Relaxed structures: FeRh2Al3

Shear strain was applied to FeRh2Al3 between [100] and [001]. The strain is the decrease of the right angle between them, in hundredths of a radian. Only the atoms relaxed in the strained cells.

FeRh2Al3 (P4/mmm), relaxed in r2SCAN (VASP):
{"group": "P4/mmm", "cell": {"a": 2.93, "c": 8.806}, "sites": [["Al", "1d", 0.5, 0.5, 0.5], ["Al", "2h", 0.5, 0.5, 0.1515], ["Fe", "1a", 0, 0, 0], ["Rh", "2g", 0, 0, 0.3295]]}

FeRh2Al3 (P4/mmm), relaxed in OFR2 (VASP):
{"group": "P4/mmm", "cell": {"a": 2.922, "c": 8.796}, "sites": [["Al", "1d", 0.5, 0.5, 0.5], ["Al", "2h", 0.5, 0.5, 0.1517], ["Fe", "1a", 0, 0, 0], ["Rh", "2g", 0, 0, 0.3296]]}

FeRh2Al3 (P4/mmm), +1.8% shear strain between [100] and [001], relaxed in r2SCAN (VASP):
{"group": "P2/m", "cell": {"a": 2.93, "b": 2.93, "c": 8.806, "beta": 91.03}, "sites": [["Al", "1h", 0.5, 0.5, 0.5], ["Al", "2n", 0.4993, 0.5, 0.8485], ["Fe", "1a", 0, 0, 0], ["Rh", "2m", 0.0003, 0, 0.6705]]}

FeRh2Al3 (P4/mmm), +1.8% shear strain between [100] and [001], relaxed in PBEsol (VASP):
{"group": "P2/m", "cell": {"a": 2.924, "b": 2.924, "c": 8.803, "beta": 91.03}, "sites": [["Al", "1h", 0.5, 0.5, 0.5], ["Al", "2n", 0.4998, 0.5, 0.8472], ["Fe", "1a", 0, 0, 0], ["Rh", "2m", 0.0004, 0, 0.6701]]}

FeRh2Al3 (P4/mmm), +1.8% shear strain between [100] and [001], relaxed in OFR2 (VASP):
{"group": "P2/m", "cell": {"a": 2.922, "b": 2.921, "c": 8.797, "beta": 91.03}, "sites": [["Al", "1h", 0.5, 0.5, 0.5], ["Al", "2n", 0.4997, 0.5, 0.8483], ["Fe", "1a", 0, 0, 0], ["Rh", "2m", 0.0005, 0, 0.6704]]}

FeRh2Al3 (P4/mmm), +3.6% shear strain between [100] and [001], relaxed in r2SCAN (VASP):
{"group": "P2/m", "cell": {"a": 2.93, "b": 2.93, "c": 8.807, "beta": 92.06}, "sites": [["Al", "1h", 0.5, 0.5, 0.5], ["Al", "2n", 0.4987, 0.5, 0.8485], ["Fe", "1a", 0, 0, 0], ["Rh", "2m", 0.0006, 0, 0.6705]]}

FeRh2Al3 (P4/mmm), +3.6% shear strain between [100] and [001], relaxed in PBEsol (VASP):
{"group": "P2/m", "cell": {"a": 2.924, "b": 2.924, "c": 8.804, "beta": 92.06}, "sites": [["Al", "1h", 0.5, 0.5, 0.5], ["Al", "2n", 0.4996, 0.5, 0.8473], ["Fe", "1a", 0, 0, 0], ["Rh", "2m", 0.0009, 0, 0.6701]]}

FeRh2Al3 (P4/mmm), +3.6% shear strain between [100] and [001], relaxed in OFR2 (VASP):
{"group": "P2/m", "cell": {"a": 2.922, "b": 2.921, "c": 8.798, "beta": 92.06}, "sites": [["Al", "1h", 0.5, 0.5, 0.5], ["Al", "2n", 0.4992, 0.5, 0.8483], ["Fe", "1a", 0, 0, 0], ["Rh", "2m", 0.0009, 0, 0.6704]]}

FeRh2Al3 (P4/mmm), +5.4% shear strain between [100] and [001], relaxed in r2SCAN (VASP):
{"group": "P2/m", "cell": {"a": 2.931, "b": 2.93, "c": 8.809, "beta": 93.09}, "sites": [["Al", "1h", 0.5, 0.5, 0.5], ["Al", "2n", 0.498, 0.5, 0.8486], ["Fe", "1a", 0, 0, 0], ["Rh", "2m", 0.001, 0, 0.6705]]}

FeRh2Al3 (P4/mmm), +5.4% shear strain between [100] and [001], relaxed in PBEsol (VASP):
{"group": "P2/m", "cell": {"a": 2.925, "b": 2.924, "c": 8.806, "beta": 93.09}, "sites": [["Al", "1h", 0.5, 0.5, 0.5], ["Al", "2n", 0.4994, 0.5, 0.8473], ["Fe", "1a", 0, 0, 0], ["Rh", "2m", 0.0015, 0, 0.6701]]}

FeRh2Al3 (P4/mmm), +5.4% shear strain between [100] and [001], relaxed in OFR2 (VASP):
{"group": "P2/m", "cell": {"a": 2.923, "b": 2.921, "c": 8.799, "beta": 93.09}, "sites": [["Al", "1h", 0.5, 0.5, 0.5], ["Al", "2n", 0.4987, 0.5, 0.8483], ["Fe", "1a", 0, 0, 0], ["Rh", "2m", 0.0013, 0, 0.6703]]}
